Relaxed structures: SnTe2

In SnTe2, every Sn atom was replaced by Ti, Ge, Hf or Pt. Each began in the structure of SnTe2, and the atoms and the lattice relaxed within its symmetry.

SnTe2 (I4/mmm), relaxed in rVV10 (our DFT code):
{"group": "I4/mmm", "cell": {"a": 4.457, "c": 20.149}, "sites": [["Sn", "4e", 0, 0, 0.1624], ["Te", "4c", 0, 0.5, 0], ["Te", "4e", 0, 0, 0.3138]]}

SnTe2 (I4/mmm), relaxed in r2SCAN+rVV10 (our DFT code):
{"group": "I4/mmm", "cell": {"a": 4.376, "c": 19.756}, "sites": [["Sn", "4e", 0, 0, 0.1706], ["Te", "4c", 0, 0.5, 0], ["Te", "4e", 0, 0, 0.3205]]}

SnTe2 (I4/mmm), relaxed in SCAN+rVV10 (VASP):
{"group": "I4/mmm", "cell": {"a": 4.346, "c": 19.888}, "sites": [["Sn", "4e", 0, 0, 0.1623], ["Te", "4c", 0, 0.5, 0], ["Te", "4e", 0, 0, 0.3123]]}

SnTe2 (I4/mmm), relaxed in rev-vdW-DF2 (CP2K):
{"group": "I4/mmm", "cell": {"a": 4.459, "c": 20.041}, "sites": [["Sn", "4e", 0, 0, 0.1614], ["Te", "4c", 0, 0.5, 0], ["Te", "4e", 0, 0, 0.3138]]}

TiTe2 (I4/mmm), spin-polarized, unstable to distortion according to a learned potential, relaxed in rVV10 (our DFT code):
{"group": "I4/mmm", "cell": {"a": 4.243, "c": 17.53}, "sites": [["Te", "4c", 0, 0.5, 0], ["Te", "4e", 0, 0, 0.3113], ["Ti", "4e", 0, 0, 0.1468]]}

TiTe2 (I4/mmm), spin-polarized, unstable to distortion according to a learned potential, relaxed in r2SCAN+rVV10 (our DFT code):
{"group": "I4/mmm", "cell": {"a": 4.159, "c": 17.621}, "sites": [["Te", "4c", 0, 0.5, 0], ["Te", "4e", 0, 0, 0.3112], ["Ti", "4e", 0, 0, 0.1485]]}

TiTe2 (I4/mmm), spin-polarized, unstable to distortion according to a learned potential, relaxed in SCAN+rVV10 (VASP):
{"group": "I4/mmm", "cell": {"a": 4.137, "c": 17.576}, "sites": [["Te", "4c", 0, 0.5, 0], ["Te", "4e", 0, 0, 0.3107], ["Ti", "4e", 0, 0, 0.1465]]}

GeTe2 (I4/mmm), unstable to distortion according to a learned potential, relaxed in rVV10 (our DFT code):
{"group": "I4/mmm", "cell": {"a": 4.326, "c": 20.199}, "sites": [["Ge", "4e", 0, 0, 0.1874], ["Te", "4c", 0, 0.5, 0], ["Te", "4e", 0, 0, 0.3243]]}

GeTe2 (I4/mmm), unstable to distortion according to a learned potential, relaxed in r2SCAN+rVV10 (our DFT code):
{"group": "I4/mmm", "cell": {"a": 4.228, "c": 19.872}, "sites": [["Ge", "4e", 0, 0, 0.1874], ["Te", "4c", 0, 0.5, 0], ["Te", "4e", 0, 0, 0.3232]]}

GeTe2 (I4/mmm), unstable to distortion according to a learned potential, relaxed in SCAN+rVV10 (VASP):
{"group": "I4/mmm", "cell": {"a": 4.2, "c": 19.954}, "sites": [["Ge", "4e", 0, 0, 0.1897], ["Te", "4c", 0, 0.5, 0], ["Te", "4e", 0, 0, 0.325]]}

HfTe2 (I4/mmm), unstable to distortion according to a learned potential, relaxed in rVV10 (our DFT code):
{"group": "I4/mmm", "cell": {"a": 4.414, "c": 16.751}, "sites": [["Hf", "4e", 0, 0, 0.1333], ["Te", "4c", 0, 0.5, 0], ["Te", "4e", 0, 0, 0.312]]}

HfTe2 (I4/mmm), unstable to distortion according to a learned potential, relaxed in r2SCAN+rVV10 (our DFT code):
{"group": "I4/mmm", "cell": {"a": 4.325, "c": 16.515}, "sites": [["Hf", "4e", 0, 0, 0.1324], ["Te", "4c", 0, 0.5, 0], ["Te", "4e", 0, 0, 0.3119]]}

HfTe2 (I4/mmm), unstable to distortion according to a learned potential, relaxed in SCAN+rVV10 (VASP):
{"group": "I4/mmm", "cell": {"a": 4.259, "c": 16.63}, "sites": [["Hf", "4e", 0, 0, 0.134], ["Te", "4c", 0, 0.5, 0], ["Te", "4e", 0, 0, 0.3121]]}

PtTe2 (I4/mmm), unstable to distortion according to a learned potential, relaxed in rVV10 (our DFT code):
{"group": "I4/mmm", "cell": {"a": 4.117, "c": 19.642}, "sites": [["Pt", "4e", 0, 0, 0.1839], ["Te", "4c", 0, 0.5, 0], ["Te", "4e", 0, 0, 0.3189]]}

PtTe2 (I4/mmm), unstable to distortion according to a learned potential, relaxed in r2SCAN+rVV10 (our DFT code):
{"group": "I4/mmm", "cell": {"a": 4.015, "c": 19.593}, "sites": [["Pt", "4e", 0, 0, 0.1852], ["Te", "4c", 0, 0.5, 0], ["Te", "4e", 0, 0, 0.3178]]}

PtTe2 (I4/mmm), unstable to distortion according to a learned potential, relaxed in SCAN+rVV10 (VASP):
{"group": "I4/mmm", "cell": {"a": 3.985, "c": 19.732}, "sites": [["Pt", "4e", 0, 0, 0.1864], ["Te", "4c", 0, 0.5, 0], ["Te", "4e", 0, 0, 0.3168]]}

PtTe2 (I4/mmm), unstable to distortion according to a learned potential, relaxed in rev-vdW-DF2 (CP2K):
{"group": "I4/mmm", "cell": {"a": 4.111, "c": 19.216}, "sites": [["Pt", "4e", 0, 0, 0.181], ["Te", "4c", 0, 0.5, 0], ["Te", "4e", 0, 0, 0.3188]]}

GeTe2 (I4/mmm), held on the lattice of SnTe2, relaxed in rVV10 (our DFT code):
{"group": "I4/mmm", "cell": {"a": 4.457, "c": 20.149}, "sites": [["Ge", "4e", 0, 0, 0.1856], ["Te", "4c", 0, 0.5, 0], ["Te", "4e", 0, 0, 0.3224]]}

GeTe2 (I4/mmm), held on the lattice of SnTe2, relaxed in r2SCAN+rVV10 (our DFT code):
{"group": "I4/mmm", "cell": {"a": 4.369, "c": 19.751}, "sites": [["Ge", "4e", 0, 0, 0.1851], ["Te", "4c", 0, 0.5, 0], ["Te", "4e", 0, 0, 0.3212]]}

GeTe2 (I4/mmm), held on the lattice of SnTe2, relaxed in SCAN+rVV10 (VASP):
{"group": "I4/mmm", "cell": {"a": 4.352, "c": 19.862}, "sites": [["Ge", "4e", 0, 0, 0.1869], ["Te", "4c", 0, 0.5, 0], ["Te", "4e", 0, 0, 0.3226]]}
